Relaxed structures: TaSnS4

In a sheet of TaSnS4, a fraction x of the S atoms was replaced by Se. Every composition used one cell of 12 atoms with 8 of these sites, and the atoms and the in-plane lattice relaxed.

A sheet of Ta2Sn2Se3S5, relaxed in PBEsol (VASP):
12
Lattice="0 -7.0543 0 6.5755 3.5271 0 0 0 15.9396" pbc="T T F"
Se 2.007 -3.527 6.374
Se 1.956 0 6.37
S 5.585 -1.773 6.601
S 5.585 1.773 6.601
Sn 3.306 -1.746 7.906
Sn 3.306 1.746 7.906
Ta 6.541 0 7.981
Ta 6.569 -3.527 8.142
S 1.056 -5.272 9.393
S 4.535 -3.527 9.388
S 1.056 -1.782 9.393
Se 4.526 0 9.583

A sheet of TaSnSe2S2, relaxed in PBEsol (VASP):
12
Lattice="0 -7.0684 0 6.6097 3.5342 0 0 0 15.9595" pbc="T T F"
Se 2.03 -3.534 6.378
Se 2.03 0 6.378
S 5.582 -1.767 6.594
S 5.582 1.767 6.594
Ta 0 -3.534 7.98
Sn 3.305 -1.767 7.98
Ta 0 0 7.98
Sn 3.305 1.767 7.98
S 1.028 -5.301 9.366
S 1.028 -1.767 9.366
Se 4.58 -3.534 9.581
Se 4.58 0 9.581

A sheet of Ta2Sn2Se7S, relaxed in PBEsol (VASP):
12
Lattice="0 -7.1882 0 6.7192 3.5941 0 0 0 16.0193" pbc="T T F"
Se 1.977 -3.613 6.437
Se 1.977 0.019 6.437
Se 5.781 -1.797 6.507
Se 5.699 1.797 6.518
Sn 3.412 -1.797 7.806
Sn 3.35 -5.391 7.931
Ta 6.709 0.046 8.173
Ta 6.709 3.548 8.173
S 1.112 -1.797 9.41
Se 1.093 -5.391 9.61
Se 4.608 -3.566 9.557
Se 4.608 -0.028 9.557
